Relaxed structures: ScHfIrPd

Films of ScHfIrPd with (110) faces were cut to different thicknesses. Each has the bulk's composition, and bare surfaces. The in-plane lattice was held at the bulk's, and all atoms relaxed.

The (110) surface of ScHfIrPd (F-43m), 4.6 Å film, relaxed in r2SCAN:
8
Lattice="6.5367 0 0 0 4.6222 0 0 0 15.2944" pbc="T T F"
Sc 3.312 2.311 6.379
Pd 1.56 0 6.583
Hf 6.488 2.311 6.578
Ir 4.982 0 6.823
Ir 1.713 2.311 8.471
Hf 3.22 0 8.716
Pd 4.828 2.311 8.712
Sc 0.043 0 8.916

The (110) surface of ScHfIrPd (F-43m), 4.6 Å film, relaxed in PBEsol:
8
Lattice="6.4895 0 0 0 4.5888 0 0 0 15.2944" pbc="T T F"
Sc 3.285 2.294 6.384
Pd 1.554 0 6.606
Hf 6.444 2.294 6.564
Ir 4.941 0 6.824
Ir 1.696 2.294 8.47
Hf 3.199 0 8.73
Pd 4.799 2.294 8.688
Sc 0.04 0 8.91

The (110) surface of ScHfIrPd (F-43m), 6.9 Å film, relaxed in r2SCAN:
12
Lattice="6.5367 0 0 0 4.6222 0 0 0 17.5888" pbc="T T F"
Sc 3.315 2.311 6.346
Hf 6.5 2.311 6.545
Pd 1.614 0 6.631
Ir 4.941 0 6.709
Sc 0.001 0 8.794
Hf 3.279 0 8.794
Ir 1.629 2.311 8.794
Pd 4.836 2.311 8.794
Ir 4.941 0 10.879
Pd 1.614 0 10.957
Hf 6.5 2.311 11.044
Sc 3.315 2.311 11.243

The (110) surface of ScHfIrPd (F-43m), 6.9 Å film, relaxed in PBEsol:
12
Lattice="6.4895 0 0 0 4.5888 0 0 0 17.5888" pbc="T T F"
Sc 3.29 2.294 6.361
Pd 1.605 0 6.646
Hf 6.456 2.294 6.555
Ir 4.903 0 6.717
Sc 0 0 8.794
Hf 3.253 0 8.794
Ir 1.617 2.294 8.794
Pd 4.802 2.294 8.794
Pd 1.605 0 10.943
Ir 4.903 0 10.872
Hf 6.456 2.294 11.034
Sc 3.29 2.294 11.228

The (110) surface of ScHfIrPd (F-43m), 9.2 Å film, relaxed in r2SCAN:
16
Lattice="6.5367 0 0 0 4.6222 0 0 0 19.8832" pbc="T T F"
Sc 3.322 2.311 6.344
Hf 6.509 2.311 6.52
Pd 1.587 0 6.63
Ir 4.953 0 6.738
Ir 1.635 2.311 8.723
Hf 3.264 0 8.754
Sc 6.527 0 8.812
Pd 4.886 2.311 8.804
Pd 1.618 0 11.079
Sc 3.259 2.311 11.071
Hf 6.532 2.311 11.13
Ir 4.904 0 11.16
Ir 1.685 2.311 13.145
Pd 4.856 2.311 13.253
Hf 3.241 0 13.363
Sc 0.053 0 13.539

The (110) surface of ScHfIrPd (F-43m), 9.2 Å film, relaxed in PBEsol:
16
Lattice="6.4895 0 0 0 4.5888 0 0 0 19.8832" pbc="T T F"
Sc 3.295 2.294 6.368
Hf 6.462 2.294 6.532
Pd 1.58 0 6.654
Ir 4.914 0 6.753
Ir 1.624 2.294 8.73
Hf 3.242 0 8.772
Sc 6.481 0 8.818
Pd 4.85 2.294 8.802
Pd 1.605 0 11.081
Sc 3.236 2.294 11.065
Hf 6.486 2.294 11.112
Ir 4.869 0 11.154
Ir 1.669 2.294 13.131
Pd 4.825 2.294 13.229
Hf 3.217 0 13.351
Sc 0.05 0 13.515

The (110) surface of ScHfIrPd (F-43m), 11.5 Å film, relaxed in r2SCAN:
20
Lattice="6.5367 0 0 0 4.6222 0 0 0 22.1775" pbc="T T F"
Sc 3.334 2.311 6.329
Hf 6.512 2.311 6.538
Pd 1.596 0 6.616
Ir 4.961 0 6.723
Hf 3.264 0 8.729
Sc 6.535 0 8.801
Ir 1.631 2.311 8.752
Pd 4.848 2.311 8.822
Pd 1.674 0 11.089
Ir 4.9 0 11.089
Sc 3.246 2.311 11.089
Hf 6.531 2.311 11.089
Hf 3.264 0 13.449
Sc 6.535 0 13.376
Ir 1.631 2.311 13.426
Pd 4.848 2.311 13.355
Ir 4.961 0 15.454
Pd 1.596 0 15.562
Hf 6.512 2.311 15.64
Sc 3.334 2.311 15.848

The (110) surface of ScHfIrPd (F-43m), 11.5 Å film, relaxed in PBEsol:
20
Lattice="6.4895 0 0 0 4.5888 0 0 0 22.1775" pbc="T T F"
Sc 3.305 2.294 6.365
Pd 1.586 0 6.644
Hf 6.463 2.294 6.558
Ir 4.92 0 6.745
Hf 3.24 0 8.753
Sc 6.488 0 8.815
Ir 1.622 2.294 8.759
Pd 4.819 2.294 8.831
Pd 1.658 0 11.089
Ir 4.865 0 11.089
Sc 3.226 2.294 11.089
Hf 6.487 2.294 11.089
Pd 4.819 2.294 13.346
Hf 3.24 0 13.425
Sc 6.488 0 13.362
Ir 1.622 2.294 13.418
Ir 4.92 0 15.432
Pd 1.586 0 15.534
Hf 6.463 2.294 15.619
Sc 3.305 2.294 15.813
